Os4HgPb (P-6m2)

This crystal was modelled from Ru4HgPb (P-6m2; itself made from Ni2Ga by substitution) by replacing Ru by Os.

The geometry is from PBEsol (VASP, 500 eV cutoff) under symmetry constraints. Single-point runs followed with SCAN (VASP). Values from the machine-learned potential MACE-MPA-0 follow a separate relaxation.

Computing times, on virtual CPUs of a shared server
Method | k-points | One run
PBEsol (VASP) | 9×9×7 | 2.6 min on 2 CPUs
SCAN (VASP) | 9×9×7 | 9.9 min on 1 CPU
MACE-MPA-0 | n/a | under 1 s on 1 CPU
One run is the wall time to compute the 6-atom cell from scratch, at fixed geometry with those k-points, plus any analysis of its bands, orbitals and charges, which differs between methods.

A machine-learned potential finds that this structure, once disturbed, distorts and gains at least 539 meV per atom. The density of states is a broadened average over interpolated bands, and can be 20% or more from the value at the Fermi level itself. Bulk Os4HgPb was computed with parallel spins. At its relaxed geometry under PBEsol, one antiparallel start ends about 20 meV per magnetic atom higher, and no other order was tried.

The crystal is hexagonal (P-6m2). Its primitive cell in JSON:
{"lattice_angstrom": [[4.5889, 0.0, 0.0], [-2.2944, 3.9741, 0.0], [0.0, 0.0, 5.4436]], "species": ["Os", "Os", "Os", "Os", "Hg", "Pb"], "fractional": [[0.6667, 0.3333, 0.7246], [0.3333, 0.6667, 0.0], [0.0, 0.0, 0.5], [0.6667, 0.3333, 0.2754], [0.3333, 0.6667, 0.5], [0.0, 0.0, 0.0]]}

At 0 K, MACE-MPA-0 finds it unstable, with imaginary vibration at the zone centre (down to 70i cm⁻¹). In PBEsol it is unstable against its elements.

Property | PBEsol | MACE-MPA-0 | SCAN
Formation energy (eV/atom) | 1.284 | 1.308 | n/a
Spin moment per atom (μB) | 0.26 | n/a | 0.35
Volume per atom (Å³) | 16.55 | 16.67 | n/a
Density of states at E_F (states/eV per atom) | 1.24 | n/a | 0.80

It has no band gap in PBEsol, and the states at the Fermi level are mainly Os d. Local-orbital LDA in the program SIESTA disagrees on the spin moment per atom, giving 0.00 μB. WC in the program GPAW disagrees on the spin moment per atom, giving 0.05 μB.